Fe2Co2PdNi3 (Pmm2)

The starting structure is that of Ni3Fe (Pm-3m), with 1/3 of the Ni replaced by Co and 1/6 of the Ni replaced by Pd in one ordered arrangement.

VASP relaxed the cell in PBEsol, with PBE PAW potentials (Fe, Co, Ni, Pd), a 450 eV cutoff, Gaussian smearing of 0.1 eV. That geometry also served for r2SCAN+rVV10 (VASP). A copy was also relaxed with the machine-learned potential MACE-MPA-0.

Computing times, on virtual CPUs of a shared server
Method | k-points | One run
PBEsol (VASP) | 10×10×5 | 3.3 min on 8 CPUs
r2SCAN+rVV10 (VASP) | 10×10×5 | 15 min on 12 CPUs
MACE-MPA-0 | n/a | 1.2 s on 1 CPU
One run is the wall time to compute the 8-atom cell from scratch, at fixed geometry with those k-points, plus any analysis of its bands, orbitals and charges, which differs between methods.

The density of states is a broadened average over interpolated bands, and can be 20% or more from the value at the Fermi level itself. The spins were started parallel, and another order may lie lower.

The crystal is orthorhombic (Pmm2). Its primitive cell in fractional coordinates:
a, b, c = 3.568, 3.559, 7.044 Å; α, β, γ = 90°, 90°, 90°
Fe 0 0 0.9964
Fe 0 0 0.5015
Co 0 0.5 0.7376
Co 0.5 0.5 0.5017
Ni 0.5 0 0.7423
Ni 0 0.5 0.2602
Ni 0.5 0 0.2606
Pd 0.5 0.5 0.9998

Property | Method and value
Formation energy (eV/atom) | PBEsol gives −0.029, MACE-MPA-0 gives −0.034
Spin moment per atom (μB) | PBEsol gives 1.38, r2SCAN+rVV10 gives 1.50
Volume per atom (Å³) | PBEsol gives 11.18, MACE-MPA-0 gives 11.92
Bulk modulus (GPa) | MACE-MPA-0 gives 185
Density of states at E_F (states/eV per atom) | PBEsol gives 0.75, r2SCAN+rVV10 gives 0.57

It has no band gap in PBEsol, and the states at the Fermi level are mainly Co d and Ni d.

At 0 K, MACE-MPA-0 finds no imaginary vibration in a supercell of 32 atoms.